Relaxed structures: GaSb

In GaSb, one Ga atom in 16 was replaced by Ca, Sc or Zr. All runs used one cell of 32 atoms, in which the atoms and the lattice relaxed.

Ca substituting for Ga in GaSb (F-43m), 1 in 16, relaxed in r2SCAN:
{"group": "I-43m", "cell": {"a": 12.382}, "sites": [["Ca", "2a", 0, 0, 0], ["Ga", "6b", 0, 0, 0.5], ["Ga", "24g", 0.0023, 0.2538, 0.7462], ["Sb", "8c", 0.1383, 0.1383, 0.8617], ["Sb", "24g", 0.1223, 0.1223, 0.374]]}

Ca substituting for Ga in GaSb (F-43m), 1 in 16, relaxed in PBEsol:
{"group": "I-43m", "cell": {"a": 12.331}, "sites": [["Ca", "2a", 0, 0, 0], ["Ga", "6b", 0, 0, 0.5], ["Ga", "24g", 0.002, 0.2539, 0.7461], ["Sb", "8c", 0.1382, 0.1382, 0.8618], ["Sb", "24g", 0.1224, 0.1224, 0.374]]}

Ca substituting for Ga in GaSb (F-43m), 1 in 16, relaxed in r2SCAN+D3(BJ):
{"group": "I-43m", "cell": {"a": 12.314}, "sites": [["Ca", "2a", 0, 0, 0], ["Ga", "6b", 0, 0, 0.5], ["Ga", "24g", 0.002, 0.2538, 0.7462], ["Sb", "8c", 0.1384, 0.1384, 0.8616], ["Sb", "24g", 0.1224, 0.1224, 0.3741]]}

Sc substituting for Ga in GaSb (F-43m), 1 in 16, relaxed in r2SCAN:
{"group": "I-43m", "cell": {"a": 12.333}, "sites": [["Ga", "6b", 0, 0, 0.5], ["Ga", "24g", 0.0008, 0.2526, 0.7474], ["Sb", "8c", 0.1317, 0.1317, 0.8683], ["Sb", "24g", 0.1236, 0.1236, 0.3746], ["Sc", "2a", 0, 0, 0]]}

Sc substituting for Ga in GaSb (F-43m), 1 in 16, relaxed in PBEsol:
{"group": "I-43m", "cell": {"a": 12.282}, "sites": [["Ga", "6b", 0, 0, 0.5], ["Ga", "24g", 0.0008, 0.2525, 0.7475], ["Sb", "8c", 0.1314, 0.1314, 0.8686], ["Sb", "24g", 0.1236, 0.1236, 0.3745], ["Sc", "2a", 0, 0, 0]]}

Sc substituting for Ga in GaSb (F-43m), 1 in 16, relaxed in r2SCAN+D3(BJ):
{"group": "I-43m", "cell": {"a": 12.267}, "sites": [["Ga", "6b", 0, 0, 0.5], ["Ga", "24g", 0.0007, 0.2526, 0.7474], ["Sb", "8c", 0.1318, 0.1318, 0.8682], ["Sb", "24g", 0.1236, 0.1236, 0.3746], ["Sc", "2a", 0, 0, 0]]}

Zr substituting for Ga in GaSb (F-43m), 1 in 16, spin-polarized, relaxed in r2SCAN:
{"group": "I-43m", "cell": {"a": 12.345}, "sites": [["Ga", "6b", 0, 0, 0.5], ["Ga", "24g", 0.0001, 0.2528, 0.7472], ["Sb", "8c", 0.1317, 0.1317, 0.8683], ["Sb", "24g", 0.1237, 0.1237, 0.3748], ["Zr", "2a", 0, 0, 0]]}

Zr substituting for Ga in GaSb (F-43m), 1 in 16, spin-polarized, relaxed in PBEsol:
{"group": "I-43m", "cell": {"a": 12.292}, "sites": [["Ga", "6b", 0, 0, 0.5], ["Ga", "24g", 0, 0.2527, 0.2527], ["Sb", "8c", 0.1311, 0.1311, 0.8689], ["Sb", "24g", 0.1237, 0.1237, 0.3748], ["Zr", "2a", 0, 0, 0]]}

Zr substituting for Ga in GaSb (F-43m), 1 in 16, spin-polarized, relaxed in r2SCAN+D3(BJ):
{"group": "I-43m", "cell": {"a": 12.273}, "sites": [["Ga", "6b", 0, 0, 0.5], ["Ga", "24g", 0.0002, 0.2528, 0.7472], ["Sb", "8c", 0.1319, 0.1319, 0.8681], ["Sb", "24g", 0.1236, 0.1236, 0.3748], ["Zr", "2a", 0, 0, 0]]}
